Crystal record: Ga4Se3Te3 (Cm)

This crystal was modelled from Sb4Se3Te3 (Cm; itself made from Sb2Te3 by substitution) by replacing Sb by Bi, then replacing Bi by Ga.

VASP relaxed the cell in PBE+D3(BJ), with PBE PAW potentials (Ga_d, Se, Te), a 450 eV cutoff, Gaussian smearing of 0.1 eV.

Computing times, on virtual CPUs of a shared server
Method | k-points | One run
PBE+D3(BJ) (VASP) | 8×8×4 | 3.2 min on 6 CPUs
One run is the wall time to compute the 10-atom cell from scratch, at fixed geometry with those k-points, plus any analysis of its bands, orbitals and charges, which differs between methods.

The density of states is a broadened average over interpolated bands, and can be 20% or more from the value at the Fermi level itself.

Property | PBE+D3(BJ)
Formation energy (eV/atom) | −0.248
Volume per atom (Å³) | 24.54
Density of states at E_F (states/eV per atom) | 0.26

It has no band gap in PBE+D3(BJ), and the states at the Fermi level are mainly Te p, Ga s and Se p.

data_Ga4Se3Te3
_symmetry_space_group_name_H-M 'Cm'
_symmetry_Int_Tables_number 8
_cell_length_a 15.375
_cell_length_b 3.837
_cell_length_c 8.371
_cell_angle_alpha 90
_cell_angle_beta 96.38
_cell_angle_gamma 90
loop_
_atom_site_label
_atom_site_fract_x
_atom_site_fract_y
_atom_site_fract_z
Se1 0.1927 0 0.6453
Se2 0.4696 0 0.6329
Se3 0.6258 0 0.0104
Ga1 0.0592 0 0.7902
Ga2 0.9403 0 0.2125
Ga3 0.7512 0 0.825
Ga4 0.2365 0 0.168
Te1 0.8011 0 0.3767
Te2 0.5478 0 0.3672
Te3 0.3759 0 0.9719